Relaxed structures: MgZnO2

The amount of Na in MgZnO2 was varied, by putting it in place of one Mg atom (site 2 of 2) in cells of 32 and 16 atoms. In each cell the atoms and the lattice relaxed.

MgZnO2 (Pmmn), relaxed in r2SCAN (VASP):
{"group": "Pmmn", "origin": 2, "cell": {"a": 2.999, "b": 4.234, "c": 11.989}, "sites": [["Mg", "2a", 0.25, 0.25, 0.1887], ["Mg", "2a", 0.25, 0.25, 0.4367], ["O", "2b", 0.25, 0.75, 0.1881], ["O", "2b", 0.25, 0.75, 0.4416], ["O", "2b", 0.25, 0.75, 0.687], ["O", "2b", 0.25, 0.75, 0.9337], ["Zn", "2a", 0.25, 0.25, 0.6855], ["Zn", "2a", 0.25, 0.25, 0.9383]]}

Na substituting for Mg (site 2 of 2) in MgZnO2 (Pmmn), 12.5% Na, spin-polarized, relaxed in r2SCAN (VASP):
32
Lattice="-3.0103 4.2316 0 -3.0103 -4.2316 0 3.0103 0 12.0479" pbc="T T T"
Zn -3.01 0 0.715
O -3.01 -2.085 0.817
Zn 0 0 0.771
O -3.01 2.085 0.817
Mg -1.505 -2.116 2.273
O -4.525 0 2.285
O -1.496 0 2.285
Mg -1.505 2.116 2.273
O -3.01 -2.112 3.764
Zn -3.01 0 3.783
Zn 0 0 3.808
O -3.01 2.112 3.764
Mg -1.505 -2.116 5.263
O -4.513 0 5.283
O -1.508 0 5.283
Mg -1.505 2.116 5.263
O 0 -2.099 6.714
O 0 2.099 6.714
Mg -3.01 0 6.759
Mg 0 0 6.811
O -1.565 0 8.182
O 1.565 0 8.182
Zn -1.505 -2.116 8.273
Zn -1.505 2.116 8.273
Mg -3.01 0 9.749
O 0 -2.234 9.786
Na 0 0 9.783
O 0 2.234 9.786
Zn -1.505 -2.116 11.268
Zn -1.505 2.116 11.268
O -1.572 0 11.386
O 1.572 0 11.386

Na substituting for Mg (site 2 of 2) in MgZnO2 (Pmmn), 12.5% Na, spin-polarized, relaxed in PBE (VASP):
32
Lattice="-3.0514 4.2894 0 -3.0514 -4.2894 0 3.0514 0 12.2183" pbc="T T T"
Zn -3.051 0 0.726
O -3.051 -2.11 0.834
Zn 0 0 0.78
O -3.051 2.11 0.834
Mg -1.526 -2.145 2.305
O -4.588 0 2.323
O -1.515 0 2.323
Mg -1.526 2.145 2.305
O -3.051 -2.14 3.818
Zn -3.051 0 3.842
O -3.051 2.14 3.818
Zn 0 0 3.863
Mg -1.526 -2.145 5.334
Mg -1.526 2.145 5.334
O -4.574 0 5.358
O -1.529 0 5.358
O 0 -2.126 6.801
O 0 2.126 6.801
Mg -3.051 0 6.857
Mg 0 0 6.91
O -1.587 0 8.29
O 1.587 0 8.29
Zn -1.526 -2.145 8.382
Zn -1.526 2.145 8.382
O 0 -2.273 9.925
Mg -3.051 0 9.882
Na 0 0 9.921
O 0 2.273 9.925
Zn -1.526 -2.145 11.431
Zn -1.526 2.145 11.431
O -1.595 0 11.552
O 1.595 0 11.552

Na substituting for Mg (site 2 of 2) in MgZnO2 (Pmmn), 25% Na, spin-polarized, relaxed in r2SCAN (VASP):
16
Lattice="3.0109 0 0 0 4.2354 0 0 0 12.1557" pbc="T T T"
Zn 0 0 0.778
O 0 2.118 0.84
O 1.505 0 2.329
Mg 1.505 2.118 2.296
Zn 0 0 3.832
O 0 2.118 3.794
O 1.505 0 5.297
Mg 1.505 2.118 5.307
Mg 0 0 6.825
O 0 2.118 6.759
O 1.505 0 8.151
Zn 1.505 2.118 8.353
Na 0 0 9.858
O 0 2.118 9.873
Zn 1.505 2.118 11.34
O 1.505 0 11.613

Na substituting for Mg (site 2 of 2) in MgZnO2 (Pmmn), 25% Na, spin-polarized, relaxed in PBE (VASP):
16
Lattice="3.054 0 0 0 4.2969 0 0 0 12.3396" pbc="T T T"
Zn 0 0 0.793
O 0 2.148 0.864
Mg 1.527 2.148 2.332
O 1.527 0 2.373
Zn 0 0 3.894
O 0 2.148 3.851
O 1.527 0 5.371
Mg 1.527 2.148 5.383
O 0 2.148 6.847
Mg 0 0 6.931
O 1.527 0 8.257
Zn 1.527 2.148 8.473
Na 0 0 10
O 0 2.148 10.03
Zn 1.527 2.148 11.516
O 1.527 0 11.802
